Hexagonal Ba3B2Sn3O12 from first principles

This crystal was built from Ba3B2Ti3O12 (P-62m) by replacing Ti by Sn.

How was it computed?
Structure relaxed by r2SCAN in our DFT code. Also run on that structure: the hybrid HSE06 (our DFT code). Relaxed separately: PBEsol (our DFT code).

Computing times, on virtual CPUs of a shared AMD EPYC server
Method | k-points | One run
r2SCAN (our DFT code) | 3×3×5 | 57 s on 1 CPU
PBEsol (our DFT code) | 3×3×5 | 32 s on 1 CPU
TASK (GPAW) | 3×3×5 | not given
HSE06 (our DFT code) | 2×2×3 | 59 s on 1 CPU
DSH (our DFT code) | 2×2×3 | 97 s on 1 CPU
HSE06+BSE (VASP) | 3×3×6 | not given
One run is the wall time to compute the 20-atom cell from scratch, at fixed geometry with those k-points, plus any analysis of its bands, orbitals and charges, which differs between methods. One run of DSH (our DFT code) leaves out the run for its permittivity. The time of a method with +BSE in its name includes its semilocal bands and screening, but not the run whose gap it borrows.

A machine-learned potential finds that this structure, once disturbed, distorts and gains at least 6 meV per atom.

What does the calculation predict?
Band gap (eV): r2SCAN gives 3.27, HSE06 gives 4.30, PBEsol gives 2.59
Formation energy (eV/atom): r2SCAN gives −2.503, PBEsol gives −2.350
Volume per atom (Å³): r2SCAN gives 13.87, PBEsol gives 13.81
Mean static permittivity: r2SCAN gives 13.1, PBEsol gives 14.5
Bulk modulus (GPa): PBEsol gives 136
Harmonic-mean electron mass (m_e): r2SCAN gives 0.439, PBEsol gives 0.439

In r2SCAN the gap is indirect; the valence edge is mainly O p; the conduction edge is mainly Sn s, O s and Ba s. The hybrid DSH in our DFT code disagrees on the band gap, giving 5.91 eV. Excitons were added by the Bethe-Salpeter equation (HSE06+BSE, in VASP), on r2SCAN bands moved rigidly to the gap of HSE06. The equation's k-mesh and limited bands can put its refractive index 5% off, or 10% near the absorption edge. HSE06's gap is often 1 to 3 eV too narrow in a wide-gap crystal, and about 1 eV in a thin film, which puts the excitons too low by as much, and an index up to 15% too high. In HSE06+BSE, the mean refractive index at 589 nm is 1.92.

What is known of its stability?
At 0 K, r2SCAN finds no imaginary vibration at the zone centre, though the machine-learned potential SevenNet-0 finds it unstable, with imaginary vibration in a supercell of 80 atoms (down to 88i cm⁻¹).

Where are the atoms?
{"space_group": "P-62m (No. 189)", "abc_angstrom": [8.934, 8.934, 4.013], "angles": [90, 90, 120], "sites": [["B", "2d", 0.3333, 0.6667, 0.5], ["O", "3f", 0, 0.7236, 0], ["O", "3g", 0, 0.2052, 0.5], ["O", "6k", 0.1751, 0.6562, 0.5], ["Sn", "3g", 0, 0.7569, 0.5], ["Ba", "3f", 0, 0.4046, 0]]}